Relaxed structures: Mg2RhGa

In Mg2RhGa, one Ga atom in 8 was replaced by Al, Si or Pb. All runs used one cell of 32 atoms, in which the atoms and the lattice relaxed.

Al substituting for Ga in Mg2RhGa (P63/mmc), 1 in 8, relaxed in r2SCAN:
{"group": "P-6m2", "cell": {"a": 8.623, "c": 8.694}, "sites": [["Al", "1a", 0, 0, 0], ["Ga", "1b", 0, 0, 0.5], ["Ga", "3j", 0.5001, 0.0001, 0], ["Ga", "3k", 0.5003, 0.0007, 0.5], ["Mg", "2h", "1/3", "2/3", 0.3339], ["Mg", "2i", "2/3", "1/3", 0.1683], ["Mg", "6n", 0.1679, 0.3358, 0.1668], ["Mg", "6n", 0.3314, 0.1657, 0.3324], ["Rh", "1c", "1/3", "2/3", 0], ["Rh", "1f", "2/3", "1/3", 0.5], ["Rh", "3j", 0.3315, 0.1658, 0], ["Rh", "3k", 0.1669, 0.3337, 0.5]]}

Al substituting for Ga in Mg2RhGa (P63/mmc), 1 in 8, relaxed in PBEsol:
{"group": "P-6m2", "cell": {"a": 8.613, "c": 8.617}, "sites": [["Al", "1a", 0, 0, 0], ["Ga", "1b", 0, 0, 0.5], ["Ga", "3j", 0.5, 0.0001, 0], ["Ga", "3k", 0.5003, 0.0006, 0.5], ["Mg", "2h", "1/3", "2/3", 0.3329], ["Mg", "2i", "2/3", "1/3", 0.1693], ["Mg", "6n", 0.1679, 0.3359, 0.168], ["Mg", "6n", 0.3316, 0.1658, 0.3314], ["Rh", "1c", "1/3", "2/3", 0], ["Rh", "1f", "2/3", "1/3", 0.5], ["Rh", "3j", 0.3318, 0.1659, 0], ["Rh", "3k", 0.1669, 0.3337, 0.5]]}

Si substituting for Ga in Mg2RhGa (P63/mmc), 1 in 8, relaxed in r2SCAN:
{"group": "P-6m2", "cell": {"a": 8.574, "c": 8.751}, "sites": [["Ga", "1b", 0, 0, 0.5], ["Ga", "3j", 0.5016, 0.0032, 0], ["Ga", "3k", 0.0001, 0.5001, 0.5], ["Mg", "2h", "1/3", "2/3", 0.3324], ["Mg", "2i", "2/3", "1/3", 0.1659], ["Mg", "6n", 0.1661, 0.3322, 0.167], ["Mg", "6n", 0.3335, 0.1667, 0.3334], ["Rh", "1c", "1/3", "2/3", 0], ["Rh", "1f", "2/3", "1/3", 0.5], ["Rh", "3j", 0.3197, 0.1598, 0], ["Rh", "3k", 0.1666, 0.3333, 0.5], ["Si", "1a", 0, 0, 0]]}

Si substituting for Ga in Mg2RhGa (P63/mmc), 1 in 8, relaxed in PBEsol:
{"group": "P-6m2", "cell": {"a": 8.563, "c": 8.676}, "sites": [["Ga", "1b", 0, 0, 0.5], ["Ga", "3j", 0.5016, 0.0033, 0], ["Ga", "3k", 0.5, 0, 0.5], ["Mg", "2h", "1/3", "2/3", 0.3315], ["Mg", "2i", "2/3", "1/3", 0.1671], ["Mg", "6n", 0.1662, 0.3324, 0.1681], ["Mg", "6n", 0.3333, 0.1666, 0.3322], ["Rh", "1c", "1/3", "2/3", 0], ["Rh", "1f", "2/3", "1/3", 0.5], ["Rh", "3j", 0.3199, 0.16, 0], ["Rh", "3k", 0.1667, 0.3334, 0.5], ["Si", "1a", 0, 0, 0]]}

Pb substituting for Ga in Mg2RhGa (P63/mmc), 1 in 8, relaxed in r2SCAN:
{"group": "P-6m2", "cell": {"a": 8.72, "c": 8.657}, "sites": [["Ga", "1b", 0, 0, 0.5], ["Ga", "3j", 0.0029, 0.5014, 0], ["Ga", "3k", 0.5004, 0.0007, 0.5], ["Mg", "2h", "1/3", "2/3", 0.3379], ["Mg", "2i", "2/3", "1/3", 0.1691], ["Mg", "6n", 0.1728, 0.3456, 0.171], ["Mg", "6n", 0.3314, 0.1657, 0.3326], ["Pb", "1a", 0, 0, 0], ["Rh", "1c", "1/3", "2/3", 0], ["Rh", "1f", "2/3", "1/3", 0.5], ["Rh", "3j", 0.3505, 0.1753, 0], ["Rh", "3k", 0.1668, 0.3335, 0.5]]}

Pb substituting for Ga in Mg2RhGa (P63/mmc), 1 in 8, relaxed in PBEsol:
{"group": "P-6m2", "cell": {"a": 8.706, "c": 8.587}, "sites": [["Ga", "1b", 0, 0, 0.5], ["Ga", "3j", 0.0028, 0.5014, 0], ["Ga", "3k", 0.5003, 0.0007, 0.5], ["Mg", "2h", "1/3", "2/3", 0.3367], ["Mg", "2i", "2/3", "1/3", 0.1701], ["Mg", "6n", 0.1727, 0.3453, 0.1718], ["Mg", "6n", 0.3314, 0.1657, 0.3314], ["Pb", "1a", 0, 0, 0], ["Rh", "1c", "1/3", "2/3", 0], ["Rh", "1f", "2/3", "1/3", 0.5], ["Rh", "3j", 0.3504, 0.1752, 0], ["Rh", "3k", 0.1668, 0.3336, 0.5]]}
